CaMgLa4S6 (P21/m)

This crystal was derived from CaLa2S3 (P-3m1) by making a 2 + 2 superlattice of Ca and Mg (10-10) planes ({211} on the underlying cubic axes).

r2SCAN: meta-GGA DFT (VASP), gave the structure
PBEsol: plane-wave DFT (VASP), relaxed for itself
PET-MAD-S 1.6: machine-learned potential, relaxed for itself

Computing times, on virtual CPUs of a shared Intel Xeon server
Method | k-points | One run
r2SCAN (VASP) | 7×3×2 | 5.8 min on 16 CPUs
PBEsol (VASP) | 7×3×2 | 2.8 min on 12 CPUs
TM (VASP) | 7×3×2 | 10 min on 6 CPUs
PET-MAD-S 1.6 | n/a | under 1 s on 1 CPU
One run is the wall time to compute the 24-atom cell from scratch, at fixed geometry with those k-points, plus any analysis of its bands, orbitals and charges, which differs between methods.

The formation energy's elemental references include the S8 molecule. The density of states is a broadened average over interpolated bands, and can be 20% or more from the value at the Fermi level itself.

Method | Formation energy (eV/atom) | Volume per atom (Å³) | Bulk modulus (GPa) | Density of states within 0.4 eV of E_F (states/eV per atom)
r2SCAN | −2.263 | 23.91 | n/a | 0.35
PBEsol | −2.055 | 23.04 | n/a | 0.36
PET-MAD-S 1.6 | −2.270 | 23.97 | 78 | n/a

It has no band gap in r2SCAN, and the states at the Fermi level are mainly La d and La f.

At 0 K, PET-MAD-S 1.6 finds no imaginary vibration in a supercell of 48 atoms.

data_CaMgLa4S6
_symmetry_space_group_name_H-M 'P21/m'
_symmetry_Int_Tables_number 11
_cell_length_a 10.071
_cell_length_b 4.046
_cell_length_c 14.083
_cell_angle_alpha 90
_cell_angle_beta 90.04
_cell_angle_gamma 90
loop_
_atom_site_label
_atom_site_fract_x
_atom_site_fract_y
_atom_site_fract_z
S1 0.4962 0.25 0.3771
S2 0.4963 0.75 0.1271
S3 0.1406 0.25 0.5419
S4 0.1567 0.25 0.0415
S5 0.1439 0.75 0.3003
S6 0.8467 0.25 0.217
Mg1 0.0011 0.75 0.6212
Ca1 0.0014 0.25 0.8724
La1 0.6678 0.25 0.5391
La2 0.6621 0.25 0.0433
La3 0.338 0.25 0.7056
La4 0.332 0.25 0.2119